Ag3In2 (R-3m)

Ag3In2 was modelled from Li3In2 (R-3m) by replacing Li by Ag.

How was it computed?
Structure relaxed by r2SCAN in our DFT code. Relaxed separately: PBE (our DFT code) and the machine-learned potential PET-MAD-S 1.6.

Computing times, on virtual CPUs of a shared Intel Xeon (Granite Rapids) server
Method | k-points | One run
r2SCAN (our DFT code) | 10×10×10 | 2.8 min on 1 CPU
r2SCAN (VASP) | 10×10×10 | not given
PBE (our DFT code) | 10×10×10 | 1.8 min on 1 CPU
PET-MAD-S 1.6 | n/a | under 1 s on 1 CPU
One run is the wall time to compute the 5-atom cell from scratch, at fixed geometry with those k-points, plus any analysis of its bands, orbitals and charges, which differs between methods.

A machine-learned potential finds that this structure, once disturbed, distorts and gains at least 50 meV per atom. The density of states is a broadened average over interpolated bands, and can be 20% or more from the value at the Fermi level itself.

Where are the atoms?
data_Ag3In2
_symmetry_space_group_name_H-M 'R-3m'
_symmetry_Int_Tables_number 166
_cell_length_a 4.831
_cell_length_b 4.831
_cell_length_c 14.659
_cell_angle_alpha 90
_cell_angle_beta 90
_cell_angle_gamma 120
loop_
_atom_site_label
_atom_site_fract_x
_atom_site_fract_y
_atom_site_fract_z
Ag1 0 0 0.3998
Ag2 0 0 0
In1 0 0 0.2078

What does the calculation predict?
Property | r2SCAN | PBE | PET-MAD-S 1.6
Formation energy (eV/atom) | 0.027 | 0.028 | 0.024
Volume per atom (Å³) | 19.75 | 20.58 | 19.85
Density of states within 0.4 eV of E_F (states/eV per atom) | 0.26 | 0.30 | n/a

It has no band gap in r2SCAN.

What is known of its stability?
At 0 K, PET-MAD-S 1.6 finds it unstable against strain. In r2SCAN it is unstable against its elements.